Relaxed structures: CuZn2InS4

Films of CuZn2InS4 with (100) faces were cut to different thicknesses. Each has the bulk's composition, and bare surfaces. Indices refer to the conventional cell of the ordered crystal (I-42m). On the tetragonal axes of the simpler crystal in which Cu and In aren't told apart, (100) is of the type {110}. The in-plane lattice was held at the bulk's, and all atoms relaxed.

The (100) surface of CuZn2InS4 (I-42m), 5.4 Å film, relaxed in r2SCAN:
16
Lattice="10.9609 0 0 0 5.4522 0 0 0 18.2495" pbc="T T F"
S 7.072 1.696 6.609
S 3.889 3.756 6.609
In 0 2.726 6.932
Cu 5.48 2.726 7.689
Zn 7.649 0.338 8.204
Zn 3.312 5.114 8.204
S 9.638 1.266 9.016
S 1.323 4.186 9.016
S 4.157 1.46 9.233
S 6.804 3.992 9.233
Zn 2.169 2.388 10.045
Zn 8.792 3.064 10.045
Cu 0 0 10.56
In 5.48 0 11.318
S 1.592 1.03 11.641
S 9.369 4.422 11.641

The (100) surface of CuZn2InS4 (I-42m), 5.4 Å film, relaxed in PBEsol:
16
Lattice="10.8833 0 0 0 5.4171 0 0 0 18.2495" pbc="T T F"
S 7.094 1.788 6.641
S 3.789 3.629 6.641
In 0 2.709 6.963
Cu 5.442 2.709 7.714
Zn 7.582 0.377 8.217
Zn 3.301 5.04 8.217
S 9.576 1.274 9.036
S 1.307 4.143 9.036
S 4.135 1.434 9.213
S 6.749 3.983 9.213
Zn 2.141 2.332 10.032
Zn 8.743 3.085 10.032
Cu 0 0 10.535
In 5.442 0 11.287
S 1.653 0.921 11.609
S 9.23 4.496 11.609

The (100) surface of CuZn2InS4 (I-42m), 8.1 Å film, relaxed in r2SCAN:
24
Lattice="10.9609 0 0 0 5.4522 0 0 0 20.9602" pbc="T T F"
S 6.172 0.83 6.55
S 4.789 4.622 6.55
In 0 2.726 7.105
Cu 5.48 2.726 7.812
Zn 7.751 0.362 8.109
Zn 3.21 5.09 8.109
S 9.603 1.296 9.029
S 1.358 4.156 9.029
S 4 1.533 9.152
S 6.961 3.919 9.152
Cu 0 0 10.48
In 5.48 0 10.48
Zn 2.451 2.726 10.48
Zn 8.51 2.726 10.48
S 6.961 1.533 11.809
S 4 3.919 11.809
S 1.358 1.296 11.931
S 9.603 4.156 11.931
Zn 3.21 0.362 12.852
Zn 7.751 5.09 12.852
Cu 5.48 2.726 13.148
In 0 2.726 13.856
S 4.789 0.83 14.41
S 6.172 4.622 14.41

The (100) surface of CuZn2InS4 (I-42m), 8.1 Å film, relaxed in PBEsol:
24
Lattice="10.8833 0 0 0 5.4171 0 0 0 20.9602" pbc="T T F"
S 6.122 0.837 6.591
S 4.761 4.58 6.591
In 0 2.709 7.129
Cu 5.442 2.709 7.849
Zn 7.691 0.371 8.147
Zn 3.192 5.046 8.147
S 9.553 1.277 9.052
S 1.331 4.14 9.052
S 3.967 1.54 9.154
S 6.916 3.877 9.154
Cu 0 0 10.48
In 5.442 0 10.48
Zn 2.422 2.709 10.48
Zn 8.461 2.709 10.48
S 6.916 1.54 11.806
S 3.967 3.877 11.806
S 1.331 1.277 11.908
S 9.553 4.14 11.908
Zn 3.192 0.371 12.813
Zn 7.691 5.046 12.813
Cu 5.442 2.709 13.111
In 0 2.709 13.832
S 4.761 0.837 14.369
S 6.122 4.58 14.369

The (100) surface of CuZn2InS4 (I-42m), 10.8 Å film, relaxed in r2SCAN:
32
Lattice="10.9609 0 0 0 5.4522 0 0 0 23.6708" pbc="T T F"
S 6.183 0.819 6.478
S 4.778 4.633 6.478
In 0 2.726 7.151
Cu 5.48 2.726 7.722
Zn 7.696 0.324 8.077
Zn 3.265 5.128 8.077
S 9.492 1.312 9.02
S 1.469 4.14 9.02
S 4.084 1.537 9.15
S 6.877 3.916 9.15
Cu 0 0 10.259
Zn 8.29 2.645 10.512
Zn 2.671 2.808 10.512
In 5.48 0 10.57
S 1.384 1.271 11.68
S 9.577 4.181 11.68
S 6.865 1.455 11.991
S 4.096 3.997 11.991
In 0 2.726 13.1
Zn 2.81 0.082 13.159
Zn 8.151 5.371 13.159
Cu 5.48 2.726 13.412
S 9.564 1.19 14.521
S 1.397 4.263 14.521
S 4.012 1.414 14.651
S 6.949 4.038 14.651
Zn 2.216 2.402 15.593
Zn 8.745 3.05 15.593
Cu 0 0 15.949
In 5.48 0 16.52
S 0.702 1.907 17.193
S 10.259 3.545 17.193

The (100) surface of CuZn2InS4 (I-42m), 10.8 Å film, relaxed in PBEsol:
32
Lattice="10.8833 0 0 0 5.4171 0 0 0 23.6708" pbc="T T F"
S 6.134 0.827 6.526
S 4.749 4.59 6.526
In 0 2.709 7.197
Cu 5.442 2.709 7.763
Zn 7.641 0.334 8.119
Zn 3.242 5.083 8.119
S 9.439 1.296 9.06
S 1.444 4.121 9.06
S 4.045 1.545 9.154
S 6.838 3.872 9.154
Cu 0 0 10.289
Zn 8.234 2.625 10.532
Zn 2.649 2.792 10.532
In 5.442 0 10.561
S 1.367 1.252 11.675
S 9.517 4.165 11.675
S 6.808 1.456 11.996
S 4.075 3.961 11.996
Zn 2.792 0.083 13.139
In 0 2.709 13.11
Zn 8.091 5.334 13.139
Cu 5.442 2.709 13.382
S 9.487 1.164 14.517
S 1.396 4.253 14.517
S 3.997 1.413 14.611
S 6.886 4.004 14.611
Zn 2.199 2.374 15.552
Zn 8.684 3.043 15.552
Cu 0 0 15.908
In 5.442 0 16.474
S 0.692 1.882 17.145
S 10.191 3.535 17.145

The (100) surface of CuZn2InS4 (I-42m), 13.6 Å film, relaxed in r2SCAN:
40
Lattice="10.9609 0 0 0 5.4522 0 0 0 26.3815" pbc="T T F"
S 6.178 0.822 6.489
S 4.782 4.63 6.489
In 0 2.726 7.109
Cu 5.48 2.726 7.742
Zn 7.695 0.337 8.088
Zn 3.266 5.116 8.088
S 9.509 1.323 8.997
S 1.452 4.129 8.997
S 4.082 1.527 9.164
S 6.879 3.925 9.164
Cu 0 0 10.238
Zn 8.342 2.684 10.492
Zn 2.619 2.769 10.492
In 5.48 0 10.594
S 1.331 1.264 11.705
S 9.63 4.188 11.705
S 6.949 1.442 11.949
S 4.012 4.01 11.949
Zn 2.651 0 13.191
Zn 8.31 0 13.191
In 0 2.726 13.191
Cu 5.48 2.726 13.191
S 4.012 1.442 14.432
S 6.949 4.01 14.432
S 9.63 1.264 14.676
S 1.331 4.188 14.676
In 5.48 0 15.787
Zn 2.619 2.684 15.889
Zn 8.342 2.769 15.889
Cu 0 0 16.143
S 6.879 1.527 17.217
S 4.082 3.925 17.217
S 1.452 1.323 17.385
S 9.509 4.129 17.385
Zn 3.266 0.337 18.294
Zn 7.695 5.116 18.294
Cu 5.48 2.726 18.639
In 0 2.726 19.273
S 4.782 0.822 19.893
S 6.178 4.63 19.893

The (100) surface of CuZn2InS4 (I-42m), 13.6 Å film, relaxed in PBEsol:
40
Lattice="10.8833 0 0 0 5.4171 0 0 0 26.3815" pbc="T T F"
S 6.13 0.83 6.543
S 4.754 4.588 6.543
In 0 2.709 7.161
Cu 5.442 2.709 7.789
Zn 7.638 0.347 8.138
Zn 3.245 5.07 8.138
S 9.455 1.309 9.044
S 1.428 4.108 9.044
S 4.047 1.535 9.176
S 6.836 3.882 9.176
Cu 0 0 10.273
Zn 8.283 2.664 10.52
Zn 2.6 2.753 10.52
In 5.442 0 10.597
S 1.319 1.242 11.706
S 9.564 4.175 11.706
S 6.894 1.443 11.967
S 3.99 3.974 11.967
Zn 2.636 0 13.191
Zn 8.247 0 13.191
In 0 2.709 13.191
Cu 5.442 2.709 13.191
S 3.99 1.443 14.415
S 6.894 3.974 14.415
S 9.564 1.242 14.676
S 1.319 4.175 14.676
In 5.442 0 15.784
Zn 2.6 2.664 15.862
Zn 8.283 2.753 15.862
Cu 0 0 16.109
S 6.836 1.535 17.205
S 4.047 3.882 17.205
S 1.428 1.309 17.337
S 9.455 4.108 17.337
Zn 3.245 0.347 18.244
Zn 7.638 5.07 18.244
Cu 5.442 2.709 18.593
In 0 2.709 19.22
S 4.754 0.83 19.839
S 6.13 4.588 19.839
